Relaxed structures: Co

Films of Co were cut with (001), (110), (111) or (311) faces. Each has the bulk's composition, and bare surfaces. The in-plane lattice was held at the bulk's, and all atoms relaxed.

The (001) surface of Co (Fm-3m), 14.1 Å film, spin-polarized, relaxed in PBE (Quantum ESPRESSO):
8
Lattice="2.491 0 0 0 2.491 0 0 0 25.3133" pbc="T T F"
Co 1.246 1.246 6.546
Co 0 0 8.235
Co 1.246 1.246 10.019
Co 0 0 11.775
Co 1.246 1.246 13.538
Co 0 0 15.294
Co 1.246 1.246 17.078
Co 0 0 18.767

The (110) surface of Co (Fm-3m), 13.7 Å film, spin-polarized, relaxed in PBE (Quantum ESPRESSO):
11
Lattice="2.491 0 0 0 3.5228 0 0 0 25.4383" pbc="T T F"
Co 1.246 1.761 6.617
Co 0 0 7.689
Co 1.246 1.761 8.98
Co 0 0 10.218
Co 1.246 1.761 11.481
Co 0 0 12.719
Co 1.246 1.761 13.958
Co 0 0 15.22
Co 1.246 1.761 16.458
Co 0 0 17.749
Co 1.246 1.761 18.822

The (111) surface of Co (Fm-3m), 14.2 Å film, spin-polarized, relaxed in PBE (Quantum ESPRESSO):
7
Lattice="2.491 0 0 -1.2455 2.1573 0 0 0 25.187" pbc="T T F"
Co 0 1.438 6.528
Co 1.246 0.719 8.499
Co 0 0 10.565
Co 0 1.438 12.593
Co 1.246 0.719 14.622
Co 0 0 16.688
Co 0 1.438 18.659

The (311) surface of Co (Fm-3m), 13.8 Å film, spin-polarized, relaxed in PBE (Quantum ESPRESSO):
13
Lattice="2.491 0 0 -1.2455 4.1309 0 0 0 25.7289" pbc="T T F"
Co 0 2.264 6.615
Co 1.246 0.375 7.518
Co 1.246 2.632 8.628
Co 0 0.741 9.661
Co 0 3 10.75
Co 1.246 1.125 11.803
Co 1.246 3.38 12.864
Co 0 1.504 13.926
Co 0 3.76 14.979
Co 1.246 1.887 16.068
Co 1.246 4.127 17.101
Co 0 2.253 18.211
Co 1.246 0.364 19.114
